Computed properties of Ga5AlN3P3 (P3m1)

The starting structure is that of GaN (P6_3mc), with 1/6 of the Ga replaced by Al and 1/2 of the N replaced by P in one ordered arrangement.

Structure relaxed by PBE in the program VASP. Relaxed separately: the machine-learned potential SevenNet-0.

Computing times, on virtual CPUs of a shared server
Method | k-points | One run
PBE (VASP) | 11×11×2 | 5.1 min on 1 CPU
r2SCAN (VASP) | 11×11×2 | 4.5 min on 8 CPUs
SevenNet-0 | n/a | under 1 s on 1 CPU
One run is the wall time to compute the 12-atom cell from scratch, at fixed geometry with those k-points, plus any analysis of its bands, orbitals and charges, which differs between methods.

The formation energy's elemental references include orthorhombic P.

The crystal is trigonal (P3m1). Its primitive cell in extended XYZ format, in Å:
12
Lattice="3.5397 0 0 -1.7699 -3.0655 0 0 0 -17.5165" pbc="T T T"
N 1.77 -1.022 -15.67
N 0 -2.044 -6.432
N 0 -2.044 -0.519
Al 1.77 -1.022 -0.046
P 0 -2.044 -12.73
P 1.77 -1.022 -9.404
P 1.77 -1.022 -3.492
Ga 0 -2.044 -15.121
Ga 1.77 -1.022 -11.753
Ga 0 -2.044 -8.409
Ga 1.77 -1.022 -5.876
Ga 0 -2.044 -2.511

Al has 4 N at 1.89 to 2.10 Å.

At 0 K, SevenNet-0 finds no imaginary vibration in a supercell of 48 atoms.

Method | Formation energy (eV/atom) | Volume per atom (Å³) | Bulk modulus (GPa)
PBE | −0.319 | 15.84 | n/a
SevenNet-0 | −0.301 | 16.12 | 76

It has no band gap in PBE.